Relaxed structures: Rb3AuI2

One point defect at a time was put into Rb3AuI2: Rb vacancy (next to 4 Au and 2 I); Rb vacancy (next to 1 Au and 5 I); H interstitial. The perfect cell has 30 atoms. Its lattice was held, and the atoms relaxed.

A neutral Rb vacancy (next to 4 Au and 2 I) in Rb3AuI2 (I4/mmm), 30-atom cell, spin-polarized, relaxed in r2SCAN:
{"group": "I4/m", "cell": {"a": 11.523, "c": 21.78}, "sites": [["Au", "2b", 0, 0, 0.5], ["Au", "8h", 0.0673, 0.5959, 0], ["I", "4e", 0, 0, 0.1579], ["I", "16i", 0.1045, 0.705, 0.3333], ["Rb", "4e", 0, 0, 0.3294], ["Rb", "8h", 0.1516, 0.7363, 0.5], ["Rb", "16i", 0.094, 0.6953, 0.1603]]}

A neutral Rb vacancy (next to 4 Au and 2 I) in Rb3AuI2 (I4/mmm), 30-atom cell, spin-polarized, relaxed in PBEsol:
{"group": "I4/m", "cell": {"a": 11.365, "c": 21.477}, "sites": [["Au", "2b", 0, 0, 0.5], ["Au", "8h", 0.0686, 0.5954, 0], ["I", "4e", 0, 0, 0.1593], ["I", "16i", 0.1043, 0.7046, 0.3336], ["Rb", "4e", 0, 0, 0.3302], ["Rb", "8h", 0.1518, 0.7368, 0.5], ["Rb", "16i", 0.0941, 0.6956, 0.1607]]}

A neutral Rb vacancy (next to 1 Au and 5 I) in Rb3AuI2 (I4/mmm), 30-atom cell, spin-polarized, relaxed in r2SCAN:
{"group": "I4", "cell": {"a": 11.523, "c": 21.78}, "sites": [["Au", "2a", 0, 0, 0.0946], ["Au", "8c", 0.103, 0.6999, 0.5988], ["I", "2a", 0, 0, 0.4425], ["I", "2a", 0, 0, 0.767], ["I", "8c", 0.0976, 0.7005, 0.9368], ["I", "8c", 0.1024, 0.6912, 0.2647], ["Rb", "2a", 0, 0, 0.6037], ["Rb", "2a", 0, 0, 0.9328], ["Rb", "8c", 0.0989, 0.7042, 0.4319], ["Rb", "8c", 0.1007, 0.6954, 0.1019], ["Rb", "8c", 0.1069, 0.698, 0.7652]]}

A neutral Rb vacancy (next to 1 Au and 5 I) in Rb3AuI2 (I4/mmm), 30-atom cell, spin-polarized, relaxed in PBEsol:
{"group": "I4", "cell": {"a": 11.365, "c": 21.477}, "sites": [["Au", "2a", 0, 0, 0.0926], ["Au", "8c", 0.1006, 0.6994, 0.599], ["I", "2a", 0, 0, 0.4432], ["I", "2a", 0, 0, 0.7678], ["I", "8c", 0.0982, 0.7001, 0.9361], ["I", "8c", 0.1022, 0.6894, 0.265], ["Rb", "2a", 0, 0, 0.6044], ["Rb", "2a", 0, 0, 0.9335], ["Rb", "8c", 0.0991, 0.7036, 0.4324], ["Rb", "8c", 0.0999, 0.6995, 0.1016], ["Rb", "8c", 0.1075, 0.6989, 0.765]]}

A neutral H interstitial in Rb3AuI2 (I4/mmm), 30-atom cell, spin-polarized, relaxed in r2SCAN:
31
Lattice="-10.3063 5.1531 0 5.1531 10.3063 0 -7.7297 -2.5766 -10.8899" pbc="T T T"
Au -10.242 0.026 -10.88
Rb -7.68 2.579 -10.86
Au -15.431 5.111 -10.859
Au -10.239 5.194 -10.876
Au -10.241 10.311 -10.879
Rb -12.753 2.63 -10.841
Au -5.132 5.13 -10.849
Rb -7.603 7.696 -10.849
Rb -5.099 0.001 -7.319
Rb -5.099 5.145 -7.318
Rb -10.245 5.164 -7.341
I -12.817 7.742 -7.255
Rb -10.219 10.31 -7.292
Rb -5.105 10.302 -7.349
I -12.816 2.597 -7.198
I -7.681 2.572 -7.224
I -7.664 7.717 -7.209
I -2.512 7.717 -7.249
I -5.13 5.143 -3.593
I -10.284 5.181 -3.645
I 0.045 5.159 -3.603
I -5.126 10.273 -3.65
I 0.029 10.315 -3.6
Rb -7.737 2.574 -3.52
Rb -2.547 2.588 -3.527
Rb -7.699 7.719 -3.506
Rb -2.536 7.726 -3.526
Rb -7.672 12.887 -3.485
H -3.997 12.869 -0.711
Rb -0.022 0.037 0
Rb -5.181 10.25 -0.005

A neutral H interstitial in Rb3AuI2 (I4/mmm), 30-atom cell, spin-polarized, relaxed in PBEsol:
31
Lattice="-10.1648 5.0824 0 5.0824 10.1648 0 -7.6236 -2.5412 -10.7387" pbc="T T T"
Rb -7.649 -2.478 -10.735
Au -10.111 0.035 -10.726
Rb -12.577 2.592 -10.693
Rb -7.563 2.551 -10.713
Au -15.217 5.04 -10.707
Au -10.091 5.116 -10.723
Au -5.019 5.06 -10.704
Rb -7.486 7.582 -10.7
Rb -5.029 0.001 -7.213
Rb -10.105 5.092 -7.236
Rb -5.025 5.075 -7.22
Rb -10.083 10.168 -7.197
Rb -5.037 10.162 -7.245
I -7.575 2.537 -7.127
I -12.644 2.559 -7.098
I -12.642 7.633 -7.147
I -7.561 7.613 -7.11
I -2.48 7.615 -7.142
I -10.139 5.109 -3.593
I 0.047 5.088 -3.559
I -5.051 10.133 -3.598
I 0.031 10.171 -3.552
Rb -7.627 2.538 -3.481
Rb -2.513 2.553 -3.475
I -5.059 5.074 -3.549
Rb -7.591 7.615 -3.46
Rb -2.5 7.618 -3.477
Rb -7.56 12.709 -3.436
H -4.004 12.695 -0.674
Rb -5.106 10.085 -0.001
Au -2.495 12.707 -0.006
